Computed properties of HgNO3 (R3m)

HgNO3 was built from AgNO3 (R3m) by replacing Ag by Hg.

Method
We optimised the atoms and lattice with plane-wave r2SCAN in VASP, keeping the symmetry. For comparison we relaxed it with PBEsol (VASP) and the machine-learned potential MACE-MPA-0.

Computing times, on virtual CPUs of a shared server
Method | k-points | One run
r2SCAN (VASP) | 9×9×9 | not given
r2SCAN (GPAW) | 9×9×9 | 2.1 min on 8 CPUs
PBEsol (VASP) | 9×9×9 | not given
revTPSS (VASP) | 9×9×9 | not given
MACE-MPA-0 | n/a | under 1 s on 1 CPU
One run is the wall time to compute the 5-atom cell from scratch, at fixed geometry with those k-points, plus any analysis of its bands, orbitals and charges, which differs between methods.

A machine-learned potential finds that this structure, once disturbed, distorts and gains at least 102 meV per atom. The density of states is a broadened average over interpolated bands, and can be 20% or more from the value at the Fermi level itself.

Properties
Property | r2SCAN | PBEsol | MACE-MPA-0
Formation energy (eV/atom) | −0.153 | −0.253 | −0.372
Volume per atom (Å³) | 13.82 | 13.71 | 18.23
Bulk modulus (GPa) | n/a | 29 | 20
Density of states at E_F (states/eV per atom) | 0.25 | 0.23 | n/a
Shear modulus (GPa) | n/a | 6 | 3
Debye temperature from elasticity (K) | n/a | 132 | 103
Highest phonon at Γ (cm⁻¹) | n/a | 1266 | 1267

It has no band gap in r2SCAN, and the states at the Fermi level are mainly Hg s and O p.

Stability
At 0 K, PBEsol finds no imaginary vibration at the zone centre, though MACE-MPA-0 finds it unstable, with imaginary vibration at the zone centre (down to 140i cm⁻¹).

Structure
The crystal is trigonal (R3m). Its primitive cell in POSCAR format:
HgNO3
1.0
2.6247 1.5154 2.8949
-2.6247 1.5154 2.8949
0 -3.0308 2.8949
N O Hg
1 3 1
Direct
0.5739 0.5739 0.5739
0.4362 0.4362 0.8552
0.8552 0.4362 0.4362
0.4362 0.8552 0.4362
0.9998 0.9998 0.9998